Relaxed structures: Hf2ZrTiO8

A uniaxial stress strained Hf2ZrTiO8 along [001]. Positive strain is tensile. Indices refer to the conventional cell of the ordered crystal (P2/m). The atoms and the rest of the lattice relaxed, so that the only stress is the imposed one.

Hf2ZrTiO8 (P2/m), unstable to distortion according to a learned potential, relaxed in PBEsol (VASP):
{"group": "P2/m", "cell": {"a": 4.757, "b": 3.159, "c": 9.53, "beta": 90.26}, "sites": [["Hf", "2n", 0.4986, 0.5, 0.7408], ["O", "2m", 0.2935, 0, 0.6429], ["O", "2m", 0.3083, 0, 0.159], ["O", "2n", 0.1856, 0.5, 0.4083], ["O", "2n", 0.199, 0.5, 0.8993], ["Ti", "1c", 0, 0, 0.5], ["Zr", "1a", 0, 0, 0]]}

Hf2ZrTiO8 (P2/m), unstable to distortion according to a learned potential, relaxed in r2SCAN (VASP):
{"group": "P2/m", "cell": {"a": 4.766, "b": 3.171, "c": 9.548, "beta": 90.29}, "sites": [["Hf", "2n", 0.4983, 0.5, 0.7408], ["O", "2m", 0.2937, 0, 0.643], ["O", "2m", 0.3091, 0, 0.1592], ["O", "2n", 0.186, 0.5, 0.4082], ["O", "2n", 0.1989, 0.5, 0.8991], ["Ti", "1c", 0, 0, 0.5], ["Zr", "1a", 0, 0, 0]]}

Hf2ZrTiO8 (P2/m), +0.5% uniaxial strain along [001], relaxed in PBEsol (VASP):
{"group": "P2/m", "cell": {"a": 4.742, "b": 3.157, "c": 9.577, "beta": 90.26}, "sites": [["Hf", "2n", 0.4986, 0.5, 0.7409], ["O", "2m", 0.2924, 0, 0.6434], ["O", "2m", 0.3071, 0, 0.1595], ["O", "2n", 0.1868, 0.5, 0.4089], ["O", "2n", 0.2001, 0.5, 0.8998], ["Ti", "1c", 0, 0, 0.5], ["Zr", "1a", 0, 0, 0]]}

Hf2ZrTiO8 (P2/m), +1% uniaxial strain along [001], relaxed in PBEsol (VASP):
{"group": "P2/m", "cell": {"a": 4.726, "b": 3.155, "c": 9.625, "beta": 90.25}, "sites": [["Hf", "2n", 0.4986, 0.5, 0.7409], ["O", "2m", 0.2914, 0, 0.6439], ["O", "2m", 0.3059, 0, 0.1601], ["O", "2n", 0.1879, 0.5, 0.4095], ["O", "2n", 0.2012, 0.5, 0.9003], ["Ti", "1c", 0, 0, 0.5], ["Zr", "1a", 0, 0, 0]]}

Hf2ZrTiO8 (P2/m), +1.5% uniaxial strain along [001], relaxed in PBEsol (VASP):
{"group": "P2/m", "cell": {"a": 4.711, "b": 3.153, "c": 9.673, "beta": 90.25}, "sites": [["Hf", "2n", 0.4986, 0.5, 0.7409], ["O", "2m", 0.2905, 0, 0.6444], ["O", "2m", 0.3046, 0, 0.1606], ["O", "2n", 0.1891, 0.5, 0.4101], ["O", "2n", 0.2023, 0.5, 0.9007], ["Ti", "1c", 0, 0, 0.5], ["Zr", "1a", 0, 0, 0]]}

Hf2ZrTiO8 (P2/m), +1.5% uniaxial strain along [001], relaxed in r2SCAN (VASP):
{"group": "P2/m", "cell": {"a": 4.722, "b": 3.165, "c": 9.691, "beta": 90.28}, "sites": [["Hf", "2n", 0.4983, 0.5, 0.7409], ["O", "2m", 0.2909, 0, 0.6444], ["O", "2m", 0.3056, 0, 0.1607], ["O", "2n", 0.1893, 0.5, 0.4099], ["O", "2n", 0.202, 0.5, 0.9004], ["Ti", "1c", 0, 0, 0.5], ["Zr", "1a", 0, 0, 0]]}

Hf2ZrTiO8 (P2/m), +1.5% uniaxial strain along [001], other dimensions held, relaxed in PBEsol (VASP):
{"group": "P2/m", "cell": {"a": 4.757, "b": 3.159, "c": 9.673, "beta": 90.26}, "sites": [["Hf", "2n", 0.4986, 0.5, 0.7409], ["O", "2m", 0.2919, 0, 0.644], ["O", "2m", 0.3065, 0, 0.16], ["O", "2n", 0.1878, 0.5, 0.4094], ["O", "2n", 0.2006, 0.5, 0.9002], ["Ti", "1c", 0, 0, 0.5], ["Zr", "1a", 0, 0, 0]]}
